Ba4Ca4GaSn3 (P1)

This crystal was modelled from BaCaGa (C2/m) by replacing 75% of the Ga by Sn in an ordered pattern.

The geometry is from r2SCAN (500 eV cutoff). Values from PBEsol and the machine-learned potential PET-OMAD-S follow a separate relaxation.

Computing times, on virtual CPUs of a shared AMD EPYC server
Method | k-points | One run
r2SCAN | 5×5×5 | 3.7 min on 2 CPUs
PBEsol | 5×5×5 | 3.4 min on 1 CPU
PET-OMAD-S | n/a | under 1 s on 1 CPU
One run is the wall time to compute the 12-atom cell from scratch, at fixed geometry with those k-points, plus any analysis of its bands, orbitals and charges, which differs between methods.

The density of states is a broadened average over interpolated bands, and can be 20% or more from the value at the Fermi level itself.

Formation energy (eV/atom): r2SCAN gives −0.465, PBEsol gives −0.438, PET-OMAD-S gives −0.434
Volume per atom (Å³): r2SCAN gives 38.93, PBEsol gives 36.45, PET-OMAD-S gives 36.53
Bulk modulus (GPa): PBEsol gives 21, PET-OMAD-S gives 21
Density of states within 0.4 eV of E_F (states/eV per atom): r2SCAN gives 0.77, PBEsol gives 0.82
Shear modulus (GPa): PBEsol gives 11, PET-OMAD-S gives 14
Debye temperature from elasticity (K): PBEsol gives 159, PET-OMAD-S gives 179

It has no band gap in r2SCAN.

At 0 K, r2SCAN finds no imaginary vibration at the zone centre.

The crystal is triclinic (P1). Its primitive cell in extended XYZ format, in Å:
12
Lattice="-7.814 1.9647 -0.2087 0.0024 7.8677 0.0008 2.1815 3.9337 -7.5394" pbc="T T T"
Ca -4.71 5.87 -3.423
Ca -4.683 9.859 -3.409
Ca -0.954 7.892 -4.283
Ca -0.933 3.911 -4.299
Sn 1.482 5.922 -5.283
Sn 1.471 9.813 -5.235
Sn -7.111 7.874 -2.472
Ga -7.081 3.923 -2.5
Ba -3.87 5.913 -7.23
Ba -3.853 9.818 -7.246
Ba -1.757 7.873 -0.537
Ba -1.78 3.927 -0.567